Relaxed structures: MnRuGa2

In MnRuGa2, every Ru atom was replaced by Fe, Co, Cu or Ir. Each began in the structure of MnRuGa2, and the atoms and the lattice relaxed within its symmetry.

MnCoGa2 (P4/mmm), spin-polarized, relaxed in PBEsol (VASP):
{"group": "P4/mmm", "cell": {"a": 2.759, "c": 6.358}, "sites": [["Co", "1d", 0.5, 0.5, 0.5], ["Ga", "2g", 0, 0, 0.265], ["Mn", "1c", 0.5, 0.5, 0]]}
